Relaxed structures: HfAlC2

In HfAlC2, every Hf atom was replaced by Ti, Zr or Ta. Each began in the structure of HfAlC2, and the atoms and the lattice relaxed within its symmetry.

HfAlC2 (P4/mmm), relaxed in PBEsol (our DFT code):
{"group": "P4/mmm", "cell": {"a": 3.184, "c": 4.435}, "sites": [["Al", "1d", 0.5, 0.5, 0.5], ["C", "1b", 0, 0, 0.5], ["C", "1c", 0.5, 0.5, 0], ["Hf", "1a", 0, 0, 0]]}

HfAlC2 (P4/mmm), relaxed in AM05 (ABINIT):
{"group": "P4/mmm", "cell": {"a": 3.182, "c": 4.434}, "sites": [["Al", "1d", 0.5, 0.5, 0.5], ["C", "1b", 0, 0, 0.5], ["C", "1c", 0.5, 0.5, 0], ["Hf", "1a", 0, 0, 0]]}

HfAlC2 (P4/mmm), relaxed in r2SCAN (GPAW):
{"group": "P4/mmm", "cell": {"a": 3.207, "c": 4.472}, "sites": [["Al", "1d", 0.5, 0.5, 0.5], ["C", "1b", 0, 0, 0.5], ["C", "1c", 0.5, 0.5, 0], ["Hf", "1a", 0, 0, 0]]}

HfAlC2 (P4/mmm), relaxed in HISS+SOC (our DFT code):
{"group": "P4/mmm", "cell": {"a": 3.191, "c": 4.459}, "sites": [["Al", "1d", 0.5, 0.5, 0.5], ["C", "1b", 0, 0, 0.5], ["C", "1c", 0.5, 0.5, 0], ["Hf", "1a", 0, 0, 0]]}

TiAlC2 (P4/mmm), relaxed in HISS+SOC (our DFT code):
{"group": "P4/mmm", "cell": {"a": 3.018, "c": 4.296}, "sites": [["Al", "1d", 0.5, 0.5, 0.5], ["C", "1b", 0, 0, 0.5], ["C", "1c", 0.5, 0.5, 0], ["Ti", "1a", 0, 0, 0]]}

ZrAlC2 (P4/mmm), relaxed in HISS+SOC (our DFT code):
{"group": "P4/mmm", "cell": {"a": 3.224, "c": 4.461}, "sites": [["Al", "1d", 0.5, 0.5, 0.5], ["C", "1b", 0, 0, 0.5], ["C", "1c", 0.5, 0.5, 0], ["Zr", "1a", 0, 0, 0]]}

TaAlC2 (P4/mmm), relaxed in AM05 (ABINIT):
{"group": "P4/mmm", "cell": {"a": 3.075, "c": 4.372}, "sites": [["Al", "1d", 0.5, 0.5, 0.5], ["C", "1b", 0, 0, 0.5], ["C", "1c", 0.5, 0.5, 0], ["Ta", "1a", 0, 0, 0]]}

TaAlC2 (P4/mmm), relaxed in r2SCAN-L (VASP):
{"group": "P4/mmm", "cell": {"a": 3.093, "c": 4.386}, "sites": [["Al", "1d", 0.5, 0.5, 0.5], ["C", "1b", 0, 0, 0.5], ["C", "1c", 0.5, 0.5, 0], ["Ta", "1a", 0, 0, 0]]}

TaAlC2 (P4/mmm), relaxed in r2SCAN (GPAW):
{"group": "P4/mmm", "cell": {"a": 3.093, "c": 4.385}, "sites": [["Al", "1d", 0.5, 0.5, 0.5], ["C", "1b", 0, 0, 0.5], ["C", "1c", 0.5, 0.5, 0], ["Ta", "1a", 0, 0, 0]]}

TaAlC2 (P4/mmm), relaxed in HSE06 (our DFT code):
{"group": "P4/mmm", "cell": {"a": 3.086, "c": 4.367}, "sites": [["Al", "1d", 0.5, 0.5, 0.5], ["C", "1b", 0, 0, 0.5], ["C", "1c", 0.5, 0.5, 0], ["Ta", "1a", 0, 0, 0]]}

TaAlC2 (P4/mmm), relaxed in HISS+SOC (our DFT code):
{"group": "P4/mmm", "cell": {"a": 3.076, "c": 4.346}, "sites": [["Al", "1d", 0.5, 0.5, 0.5], ["C", "1b", 0, 0, 0.5], ["C", "1c", 0.5, 0.5, 0], ["Ta", "1a", 0, 0, 0]]}

TaAlC2 (P4/mmm), relaxed in LDA (SIESTA):
{"group": "P4/mmm", "cell": {"a": 3.061, "c": 4.34}, "sites": [["Al", "1d", 0.5, 0.5, 0.5], ["C", "1b", 0, 0, 0.5], ["C", "1c", 0.5, 0.5, 0], ["Ta", "1a", 0, 0, 0]]}

TaAlC2 (P4/mmm), held on the lattice of HfAlC2, relaxed in PBEsol (our DFT code):
{"group": "P4/mmm", "cell": {"a": 3.184, "c": 4.435}, "sites": [["Al", "1d", 0.5, 0.5, 0.5], ["C", "1b", 0, 0, 0.5], ["C", "1c", 0.5, 0.5, 0], ["Ta", "1a", 0, 0, 0]]}

TaAlC2 (P4/mmm), held on the lattice of HfAlC2, relaxed in r2SCAN-L (VASP):
{"group": "P4/mmm", "cell": {"a": 3.199, "c": 4.457}, "sites": [["Al", "1d", 0.5, 0.5, 0.5], ["C", "1b", 0, 0, 0.5], ["C", "1c", 0.5, 0.5, 0], ["Ta", "1a", 0, 0, 0]]}

TaAlC2 (P4/mmm), held on the lattice of HfAlC2, relaxed in r2SCAN (GPAW):
{"group": "P4/mmm", "cell": {"a": 3.207, "c": 4.472}, "sites": [["Al", "1d", 0.5, 0.5, 0.5], ["C", "1b", 0, 0, 0.5], ["C", "1c", 0.5, 0.5, 0], ["Ta", "1a", 0, 0, 0]]}

TaAlC2 (P4/mmm), held on the lattice of HfAlC2, relaxed in HSE06 (our DFT code):
{"group": "P4/mmm", "cell": {"a": 3.199, "c": 4.476}, "sites": [["Al", "1d", 0.5, 0.5, 0.5], ["C", "1b", 0, 0, 0.5], ["C", "1c", 0.5, 0.5, 0], ["Ta", "1a", 0, 0, 0]]}

TaAlC2 (P4/mmm), held on the lattice of HfAlC2, relaxed in HISS+SOC (our DFT code):
{"group": "P4/mmm", "cell": {"a": 3.191, "c": 4.459}, "sites": [["Al", "1d", 0.5, 0.5, 0.5], ["C", "1b", 0, 0, 0.5], ["C", "1c", 0.5, 0.5, 0], ["Ta", "1a", 0, 0, 0]]}
